Relaxed structures: TiSiO4

In TiSiO4, every Ti atom was replaced by Zr or Sn. Each began in the structure of TiSiO4, and the atoms and the lattice relaxed within its symmetry.

ZrSiO4 (Cmmm), held on the lattice of TiSiO4, relaxed in PBE (VASP):
{"group": "Cmmm", "cell": {"a": 6.296, "b": 6.36, "c": 2.805}, "sites": [["O", "4h", 0.2271, 0.5, 0.5], ["O", "4i", 0, 0.1789, 0], ["Si", "2d", 0, 0, 0.5], ["Zr", "2b", 0, 0.5, 0]]}
